Relaxed structures: Sc2Se3

In Sc2Se3, every Sc atom was replaced by Al or Y. Each began in the structure of Sc2Se3, and the atoms and the lattice relaxed within its symmetry.

Sc2Se3 (R-3m), relaxed in rev-vdW-DF2 (Quantum ESPRESSO):
{"group": "R-3m", "cell": {"a": 3.847, "c": 28.047}, "sites": [["Sc", "6c", 0, 0, 0.3964], ["Se", "3a", 0, 0, 0], ["Se", "6c", 0, 0, 0.2218]]}

Sc2Se3 (R-3m), relaxed in optPBE-vdW (VASP):
{"group": "R-3m", "cell": {"a": 3.892, "c": 28.651}, "sites": [["Sc", "6c", 0, 0, 0.3959], ["Se", "3a", 0, 0, 0], ["Se", "6c", 0, 0, 0.2235]]}

Sc2Se3 (R-3m), relaxed in LDA (VASP):
{"group": "R-3m", "cell": {"a": 3.777, "c": 27.299}, "sites": [["Sc", "6c", 0, 0, 0.3967], ["Se", "3a", 0, 0, 0], ["Se", "6c", 0, 0, 0.2202]]}

Al2Se3 (R-3m), unstable to distortion according to a learned potential, relaxed in HSE06+D3 (VASP):
{"group": "R-3m", "cell": {"a": 3.649, "c": 27.996}, "sites": [["Al", "6c", 0, 0, 0.3961], ["Se", "3a", 0, 0, 0], ["Se", "6c", 0, 0, 0.2273]]}

Al2Se3 (R-3m), unstable to distortion according to a learned potential, relaxed in rev-vdW-DF2 (Quantum ESPRESSO):
{"group": "R-3m", "cell": {"a": 3.689, "c": 27.672}, "sites": [["Al", "6c", 0, 0, 0.3975], ["Se", "3a", 0, 0, 0], ["Se", "6c", 0, 0, 0.2247]]}

Al2Se3 (R-3m), unstable to distortion according to a learned potential, relaxed in r2SCAN+D3(BJ) (VASP):
{"group": "R-3m", "cell": {"a": 3.657, "c": 27.649}, "sites": [["Al", "6c", 0, 0, 0.3971], ["Se", "3a", 0, 0, 0], ["Se", "6c", 0, 0, 0.2258]]}

Al2Se3 (R-3m), unstable to distortion according to a learned potential, relaxed in optPBE-vdW (VASP):
{"group": "R-3m", "cell": {"a": 3.719, "c": 28.243}, "sites": [["Al", "6c", 0, 0, 0.3968], ["Se", "3a", 0, 0, 0], ["Se", "6c", 0, 0, 0.2263]]}

Al2Se3 (R-3m), unstable to distortion according to a learned potential, relaxed in LDA (VASP):
{"group": "R-3m", "cell": {"a": 3.638, "c": 27.086}, "sites": [["Al", "6c", 0, 0, 0.3978], ["Se", "3a", 0, 0, 0], ["Se", "6c", 0, 0, 0.2236]]}

Al2Se3 (R-3m), unstable to distortion according to a learned potential, relaxed in r2SCAN+rVV10 (VASP):
{"group": "R-3m", "cell": {"a": 3.667, "c": 27.764}, "sites": [["Al", "6c", 0, 0, 0.3971], ["Se", "3a", 0, 0, 0], ["Se", "6c", 0, 0, 0.226]]}

Y2Se3 (R-3m), relaxed in HSE06+D3 (VASP):
{"group": "R-3m", "cell": {"a": 4.126, "c": 29.248}, "sites": [["Se", "3a", 0, 0, 0], ["Se", "6c", 0, 0, 0.2236], ["Y", "6c", 0, 0, 0.3971]]}

Y2Se3 (R-3m), relaxed in rev-vdW-DF2 (Quantum ESPRESSO):
{"group": "R-3m", "cell": {"a": 4.115, "c": 28.831}, "sites": [["Se", "3a", 0, 0, 0], ["Se", "6c", 0, 0, 0.2209], ["Y", "6c", 0, 0, 0.3979]]}

Y2Se3 (R-3m), relaxed in r2SCAN+D3(BJ) (VASP):
{"group": "R-3m", "cell": {"a": 4.125, "c": 28.803}, "sites": [["Se", "3a", 0, 0, 0], ["Se", "6c", 0, 0, 0.2216], ["Y", "6c", 0, 0, 0.398]]}

Y2Se3 (R-3m), relaxed in optPBE-vdW (VASP):
{"group": "R-3m", "cell": {"a": 4.157, "c": 29.396}, "sites": [["Se", "3a", 0, 0, 0], ["Se", "6c", 0, 0, 0.2224], ["Y", "6c", 0, 0, 0.3975]]}

Y2Se3 (R-3m), relaxed in LDA (VASP):
{"group": "R-3m", "cell": {"a": 4.047, "c": 28.13}, "sites": [["Se", "3a", 0, 0, 0], ["Se", "6c", 0, 0, 0.2197], ["Y", "6c", 0, 0, 0.3981]]}

Y2Se3 (R-3m), relaxed in r2SCAN+rVV10 (VASP):
{"group": "R-3m", "cell": {"a": 4.131, "c": 28.853}, "sites": [["Se", "3a", 0, 0, 0], ["Se", "6c", 0, 0, 0.2216], ["Y", "6c", 0, 0, 0.398]]}

Y2Se3 (R-3m), held on the lattice of Sc2Se3, relaxed in HSE06+D3 (VASP):
{"group": "R-3m", "cell": {"a": 3.856, "c": 28.566}, "sites": [["Se", "3a", 0, 0, 0], ["Se", "6c", 0, 0, 0.2154], ["Y", "6c", 0, 0, 0.3993]]}

Y2Se3 (R-3m), held on the lattice of Sc2Se3, relaxed in rev-vdW-DF2 (Quantum ESPRESSO):
{"group": "R-3m", "cell": {"a": 3.847, "c": 28.05}, "sites": [["Se", "3a", 0, 0, 0], ["Se", "6c", 0, 0, 0.2134], ["Y", "6c", 0, 0, 0.3997]]}

Y2Se3 (R-3m), held on the lattice of Sc2Se3, relaxed in r2SCAN+D3(BJ) (VASP):
{"group": "R-3m", "cell": {"a": 3.854, "c": 28.014}, "sites": [["Se", "3a", 0, 0, 0], ["Se", "6c", 0, 0, 0.214], ["Y", "6c", 0, 0, 0.3998]]}

Y2Se3 (R-3m), held on the lattice of Sc2Se3, relaxed in optPBE-vdW (VASP):
{"group": "R-3m", "cell": {"a": 3.892, "c": 28.671}, "sites": [["Se", "3a", 0, 0, 0], ["Se", "6c", 0, 0, 0.2148], ["Y", "6c", 0, 0, 0.3994]]}

Y2Se3 (R-3m), held on the lattice of Sc2Se3, relaxed in LDA (VASP):
{"group": "R-3m", "cell": {"a": 3.777, "c": 27.307}, "sites": [["Se", "3a", 0, 0, 0], ["Se", "6c", 0, 0, 0.2119], ["Y", "6c", 0, 0, 0.3997]]}

Y2Se3 (R-3m), held on the lattice of Sc2Se3, relaxed in r2SCAN+rVV10 (VASP):
{"group": "R-3m", "cell": {"a": 3.863, "c": 28.146}, "sites": [["Se", "3a", 0, 0, 0], ["Se", "6c", 0, 0, 0.2142], ["Y", "6c", 0, 0, 0.3997]]}
